Relaxed structures: InSe

In InSe, a fraction x of the In atoms was replaced by Ga. Every composition used one cell of 16 atoms with 8 of these sites, and the atoms and the lattice relaxed.

GaSe (I4/mcm), relaxed in PBEsol:
{"group": "I4/mcm", "cell": {"a": 7.579, "c": 6.192}, "sites": [["Ga", "4a", 0, 0, 0.25], ["Ga", "4b", 0, 0.5, 0.25], ["Se", "8h", 0.175, 0.325, 0.5]]}
